Relaxed structures: Ti5Se4

Films of Ti5Se4 with (001) faces were cut to different thicknesses. Each has the bulk's composition, and bare surfaces. The in-plane lattice was held at the bulk's, and all atoms relaxed.

The (001) surface of Ti5Se4 (I4/m), 3.4 Å film, relaxed in r2SCAN:
18
Lattice="9.6804 0 0 0 9.6804 0 0 0 14.7136" pbc="T T F"
Se 3.783 2.196 5.996
Se 7.484 3.783 5.996
Se 2.196 5.897 5.996
Se 5.897 7.484 5.996
Ti 4.84 4.84 6.158
Ti 1.991 0.842 7.228
Ti 8.838 1.991 7.228
Ti 0.842 7.689 7.228
Ti 7.689 8.838 7.228
Ti 5.683 2.849 7.485
Ti 2.849 3.998 7.485
Ti 6.832 5.683 7.485
Ti 3.998 6.832 7.485
Ti 0 0 8.556
Se 7.037 1.057 8.717
Se 1.057 2.644 8.717
Se 8.623 7.037 8.717
Se 2.644 8.623 8.717

The (001) surface of Ti5Se4 (I4/m), 3.4 Å film, relaxed in PBEsol:
18
Lattice="9.5911 0 0 0 9.5911 0 0 0 14.7136" pbc="T T F"
Se 3.771 2.175 6.028
Se 7.417 3.771 6.028
Se 2.175 5.82 6.028
Se 5.82 7.417 6.028
Ti 4.796 4.796 6.122
Ti 1.953 0.847 7.204
Ti 8.744 1.953 7.204
Ti 0.847 7.638 7.204
Ti 7.638 8.744 7.204
Ti 5.643 2.843 7.509
Ti 2.843 3.948 7.509
Ti 6.748 5.643 7.509
Ti 3.948 6.748 7.509
Ti 0 0 8.591
Se 6.97 1.024 8.686
Se 1.024 2.621 8.686
Se 8.567 6.97 8.686
Se 2.621 8.567 8.686

The (001) surface of Ti5Se4 (I4/m), 5.1 Å film, relaxed in r2SCAN:
27
Lattice="9.6804 0 0 0 9.6804 0 0 0 16.4272" pbc="T T F"
Se 4.016 2.437 6.314
Se 7.243 4.016 6.314
Se 2.437 5.665 6.314
Se 5.665 7.243 6.314
Ti 4.84 4.84 6.578
Ti 1.854 1.289 6.834
Ti 8.391 1.854 6.834
Ti 1.289 7.826 6.834
Ti 7.826 8.391 6.834
Ti 0 0 8.214
Se 6.732 0.494 8.214
Se 0.494 2.948 8.214
Ti 5.927 2.86 8.214
Ti 2.86 3.753 8.214
Ti 6.821 5.927 8.214
Se 9.187 6.732 8.214
Ti 3.753 6.821 8.214
Se 2.948 9.187 8.214
Ti 1.854 1.289 9.593
Ti 8.391 1.854 9.593
Ti 1.289 7.826 9.593
Ti 7.826 8.391 9.593
Ti 4.84 4.84 9.85
Se 4.016 2.437 10.113
Se 7.243 4.016 10.113
Se 2.437 5.665 10.113
Se 5.665 7.243 10.113

The (001) surface of Ti5Se4 (I4/m), 5.1 Å film, relaxed in PBEsol:
27
Lattice="9.5911 0 0 0 9.5911 0 0 0 16.4272" pbc="T T F"
Se 3.995 2.398 6.358
Se 7.193 3.995 6.358
Se 2.398 5.596 6.358
Se 5.596 7.193 6.358
Ti 4.796 4.796 6.613
Ti 1.811 1.283 6.81
Ti 8.308 1.811 6.81
Ti 1.283 7.781 6.81
Ti 7.781 8.308 6.81
Ti 0 0 8.214
Se 6.703 0.464 8.214
Ti 5.877 2.814 8.214
Se 0.464 2.888 8.214
Ti 2.814 3.714 8.214
Ti 6.777 5.877 8.214
Se 9.127 6.703 8.214
Ti 3.714 6.777 8.214
Se 2.888 9.127 8.214
Ti 1.811 1.283 9.617
Ti 8.308 1.811 9.617
Ti 1.283 7.781 9.617
Ti 7.781 8.308 9.617
Ti 4.796 4.796 9.814
Se 3.995 2.398 10.069
Se 7.193 3.995 10.069
Se 2.398 5.596 10.069
Se 5.596 7.193 10.069

The (001) surface of Ti5Se4 (I4/m), 6.9 Å film, relaxed in r2SCAN:
36
Lattice="9.6804 0 0 0 9.6804 0 0 0 18.1408" pbc="T T F"
Se 4.075 2.348 6.268
Se 7.332 4.075 6.268
Se 2.348 5.605 6.268
Se 5.605 7.332 6.268
Ti 4.84 4.84 6.459
Ti 1.838 1.12 6.645
Ti 8.56 1.838 6.645
Ti 1.12 7.843 6.645
Ti 7.843 8.56 6.645
Ti 6.045 2.919 8.149
Ti 2.919 3.636 8.149
Ti 6.761 6.045 8.149
Ti 3.636 6.761 8.149
Se 7.044 0.588 8.246
Se 0.588 2.637 8.246
Se 9.093 7.044 8.246
Se 2.637 9.093 8.246
Ti 0 0 8.42
Ti 4.84 4.84 9.721
Se 4.252 2.203 9.895
Se 7.477 4.252 9.895
Se 2.203 5.428 9.895
Se 5.428 7.477 9.895
Ti 1.921 1.205 9.992
Ti 8.476 1.921 9.992
Ti 1.205 7.759 9.992
Ti 7.759 8.476 9.992
Ti 5.96 3.002 11.496
Ti 3.002 3.72 11.496
Ti 6.678 5.96 11.496
Ti 3.72 6.678 11.496
Ti 0 0 11.682
Se 7.188 0.765 11.873
Se 0.765 2.492 11.873
Se 8.915 7.188 11.873
Se 2.492 8.915 11.873

The (001) surface of Ti5Se4 (I4/m), 6.9 Å film, relaxed in PBEsol:
36
Lattice="9.5911 0 0 0 9.5911 0 0 0 18.1408" pbc="T T F"
Se 4.094 2.313 6.352
Se 7.278 4.094 6.352
Se 2.313 5.497 6.352
Se 5.497 7.278 6.352
Ti 4.796 4.796 6.509
Ti 1.847 1.158 6.702
Ti 8.433 1.847 6.702
Ti 1.158 7.744 6.702
Ti 7.744 8.433 6.702
Se 6.932 0.562 8.244
Se 0.562 2.659 8.244
Ti 6.005 2.901 8.203
Ti 2.901 3.586 8.203
Ti 6.69 6.005 8.203
Ti 3.586 6.69 8.203
Se 9.029 6.932 8.244
Se 2.659 9.029 8.244
Ti 0 0 8.355
Ti 4.796 4.796 9.786
Ti 1.894 1.209 9.937
Ti 8.382 1.894 9.937
Se 4.234 2.137 9.897
Se 7.454 4.234 9.897
Se 2.137 5.357 9.897
Se 5.357 7.454 9.897
Ti 1.209 7.697 9.937
Ti 7.697 8.382 9.937
Ti 5.953 2.948 11.439
Ti 2.948 3.638 11.439
Ti 6.643 5.953 11.439
Ti 3.638 6.643 11.439
Ti 0 0 11.632
Se 7.109 0.701 11.789
Se 0.701 2.482 11.789
Se 8.89 7.109 11.789
Se 2.482 8.89 11.789
